Trigonal Ta3TiC2 from first principles

Ta3TiC2 was derived from Ta3VC2 (P3m1; itself made from Ta2C by substitution) by replacing V by Ti.

How was it computed?
Structure relaxed by r2SCAN in our DFT code. Relaxed separately: PBEsol (our DFT code).

Computing times, on virtual CPUs of a shared Intel Xeon (Granite Rapids) server
Method | k-points | One run
r2SCAN (our DFT code) | 14×14×4 | 93 s on 1 CPU
r2SCAN (VASP) | 14×14×4 | not given
PBEsol (our DFT code) | 14×14×4 | 59 s on 1 CPU
One run is the wall time to compute the 6-atom cell from scratch, at fixed geometry with those k-points, plus any analysis of its bands, orbitals and charges, which differs between methods.

The formation energy's elemental references include diamond-cubic C. The plasma energy is the unscreened one, from the bands' slopes on the Fermi surface, which was sampled on a fine grid of its own, and not on the k-mesh. It is not the plasmon's energy, which is shifted by transitions between bands. Among metals that have been measured, Drude fits to optical data mostly come within 10% of such values for simple and noble metals. They are up to about 40% lower for transition metals and their compounds, and lower still for strongly correlated ones. The mean over directions is a root mean square. Spin-orbit coupling can matter with Ta: in tests on metals with 5d elements, it lowered the plasma energy by 5% typically and 17% at most. The product ρλ of resistivity and mean free path follows from the Fermi surface alone, which was sampled on a fine grid of its own, and not on the k-mesh. It assumes one mean free path λ for all electrons, and gives neither ρ nor λ by itself. The smaller it is, the less resistivity a thin film's or wire's surfaces add. As a guide to real films it is rough: among metals that have been measured, fits to resistivity against thickness match it for some, and are larger for most, at times tenfold. The mean over directions is a harmonic one. Spin-orbit coupling can matter with Ta: in tests on W and Pt, it raised ρλ by 10 to 25%.

Where are the atoms?
The crystal is trigonal (P3m1). Its primitive cell in JSON:
{"lattice_angstrom": [[3.0948, 0.0, 0.0], [-1.5474, 2.6801, 0.0], [0.0, 0.0, 9.8544]], "species": ["C", "C", "Ti", "Ta", "Ta", "Ta"], "fractional": [[0.0, 0.0, 0.9997], [0.0, 0.0, 0.502], [0.3333, 0.6667, 0.6238], [0.3333, 0.6667, 0.1272], [0.6667, 0.3333, 0.376], [0.6667, 0.3333, 0.8713]]}

What does the calculation predict?
Property | r2SCAN | PBEsol
Formation energy (eV/atom) | −0.729 | −0.656
Volume per atom (Å³) | 13.62 | 13.39
Drude plasma energy (mean over directions), in eV | n/a | 3.23
Resistivity times mean free path, ρλ (mean over directions), in 10⁻¹⁶ Ω m² | n/a | 13.9

It has no band gap in r2SCAN, and the states at the Fermi level are mainly Ta d and Ti d.

What is known of its stability?
At 0 K, PBEsol finds it unstable against strain.